Relaxed structures: Li3SmBi2

Films of Li3SmBi2 with (10-10) faces were cut to different thicknesses. Each has the bulk's composition, and bare surfaces. The in-plane lattice was held at the bulk's, and all atoms relaxed.

Li3SmBi2 (P-3m1), spin-polarized, relaxed in PBEsol (our DFT code):
{"group": "P-3m1", "cell": {"a": 4.682, "c": 7.303}, "sites": [["Bi", "2d", "1/3", "2/3", 0.751], ["Li", "1a", 0, 0, 0], ["Li", "2d", "1/3", "2/3", 0.1511], ["Sm", "1b", 0, 0, 0.5]]}

Li3SmBi2 (P-3m1), spin-polarized, relaxed in r2SCAN (VASP):
{"group": "P-3m1", "cell": {"a": 4.717, "c": 7.456}, "sites": [["Bi", "2d", "1/3", "2/3", 0.7541], ["Li", "1a", 0, 0, 0], ["Li", "2d", "1/3", "2/3", 0.1471], ["Sm", "1b", 0, 0, 0.5]]}

The (10-10) surface of Li3SmBi2 (P-3m1), 4.1 Å film, spin-polarized, relaxed in PBEsol (our DFT code):
6
Lattice="4.6812 0 0 0 7.3047 0 0 0 15.7013" pbc="T T F"
Li 0 0.945 6.203
Bi 0 5.578 6.842
Li 2.341 0 7.851
Sm 2.341 3.652 7.851
Bi 0 1.726 8.859
Li 0 6.36 9.498

The (10-10) surface of Li3SmBi2 (P-3m1), 8.1 Å film, spin-polarized, relaxed in PBEsol (our DFT code):
12
Lattice="4.6812 0 0 0 7.3047 0 0 0 19.7532" pbc="T T F"
Li 0 0.937 6.302
Bi 0 5.532 6.602
Li 2.341 7.092 7.929
Sm 2.341 3.799 7.97
Bi 0 1.782 8.964
Li 0 6.181 9.33
Li 2.341 1.123 10.423
Bi 2.341 5.523 10.789
Li 0 0.213 11.824
Sm 0 3.506 11.783
Bi 2.341 1.773 13.152
Li 2.341 6.368 13.451
